Monoclinic MgCdZnO3 from first principles

This crystal was built from Mg2ZnO3 (C2/m; itself made from MgO by substitution) by replacing 50% of the Mg by Cd in an ordered pattern.

VASP relaxed the cell in PBEsol, with PBE PAW potentials (O, Mg, Zn, Cd), a 520 eV cutoff, Gaussian smearing of 0.1 eV. That geometry also served for the hybrid HSE06@PBE (GPAW). A copy was also relaxed with the machine-learned potential MACE-MPA-0.

Computing times, on virtual CPUs of a shared server
Method | k-points | One run
PBEsol (VASP) | 9×9×6 | not given
SCAN (VASP) | 9×9×6 | not given
HSE06@PBE (GPAW) | 5×5×3 | 19 min on 8 CPUs
MACE-MPA-0 | n/a | under 1 s on 1 CPU
One run is the wall time to compute the 12-atom cell from scratch, at fixed geometry with those k-points, plus any analysis of its bands, orbitals and charges, which differs between methods.

The HSE06@PBE k-mesh misses a band edge, which was reached by a step of 0.20 eV along the PBEsol bands.

Property | Method and value
Band gap (eV) | PBEsol gives 0.91, HSE06@PBE gives 2.45
Formation energy (eV/atom) | PBEsol gives −1.701, MACE-MPA-0 gives −1.750
Volume per atom (Å³) | PBEsol gives 10.81, MACE-MPA-0 gives 11.22
Bulk modulus (GPa) | MACE-MPA-0 gives 140
Harmonic-mean electron mass (m_e) | PBEsol gives 0.196

In PBEsol the gap is indirect; the valence edge is mainly O p; the conduction edge is mainly O s, Cd s and Zn s.

At 0 K, MACE-MPA-0 finds no imaginary vibration in a supercell of 48 atoms. Its PBEsol energy of mixing from Mg2ZnO3 and Cd2ZnO3 in the C2/m structure is +44 meV/atom.

The crystal is monoclinic, C2/m (No. 12), with a = 9.896 Å, b = 4.470 Å, c = 6.171 Å, β = 108.0°. Its sites are O 4i (0.000, 0, 0.756), 4i (0.315, 0, 0.407), 4i (0.684, 0, 0.090); Mg 4i (0.169, 0, 0.085); Cd 4i (0.502, 0, 0.253); Zn 4i (0.168, 0, 0.586).